Relaxed structures: B2NP

Hydrostatic pressure was applied to B2NP. The atoms and the lattice relaxed at each pressure.

B2NP (Cmm2), at 1.5 GPa, relaxed in PBE+D3(BJ) (VASP):
{"group": "Cmm2", "cell": {"a": 2.818, "b": 6.784, "c": 5.018}, "sites": [["B", "2a", 0, 0, 0.9603], ["B", "2b", 0, 0.5, 0.5436], ["N", "2b", 0, 0.5, 0.8331], ["P", "2a", 0, 0, 0.3295]]}

B2NP (Cmm2), at 3 GPa, relaxed in PBE+D3(BJ) (VASP):
{"group": "Cmm2", "cell": {"a": 2.812, "b": 6.581, "c": 5.007}, "sites": [["B", "2a", 0, 0, 0.9603], ["B", "2b", 0, 0.5, 0.5435], ["N", "2b", 0, 0.5, 0.8333], ["P", "2a", 0, 0, 0.3294]]}

B2NP (Cmm2), at 4.5 GPa, relaxed in PBE+D3(BJ) (VASP):
{"group": "Cmm2", "cell": {"a": 2.807, "b": 6.386, "c": 4.998}, "sites": [["B", "2a", 0, 0, 0.9604], ["B", "2b", 0, 0.5, 0.5437], ["N", "2b", 0, 0.5, 0.8334], ["P", "2a", 0, 0, 0.3292]]}

B2NP (Cmm2), at 6 GPa, relaxed in PBE+D3(BJ) (VASP):
{"group": "Cmm2", "cell": {"a": 2.801, "b": 6.241, "c": 4.99}, "sites": [["B", "2a", 0, 0, 0.9604], ["B", "2b", 0, 0.5, 0.5438], ["N", "2b", 0, 0.5, 0.8335], ["P", "2a", 0, 0, 0.329]]}
